Relaxed structures: NaLaHf2S6

In NaLaHf2S6, every S atom was replaced by O, Se or Te. Each began in the structure of NaLaHf2S6, and the atoms and the lattice relaxed within its symmetry.

NaLaHf2Se6 (Amm2), held on the lattice of NaLaHf2S6, relaxed in PBE (VASP):
{"group": "Amm2", "cell": {"a": 9.933, "b": 6.903, "c": 7.212}, "sites": [["Hf", "4c", 0.242, 0, 0.5037], ["La", "2b", 0.5, 0, 0.0439], ["Na", "2a", 0, 0, 0.9497], ["Se", "2a", 0, 0, 0.4018], ["Se", "2b", 0.5, 0, 0.4655], ["Se", "8f", 0.2815, 0.2285, 0.7729]]}
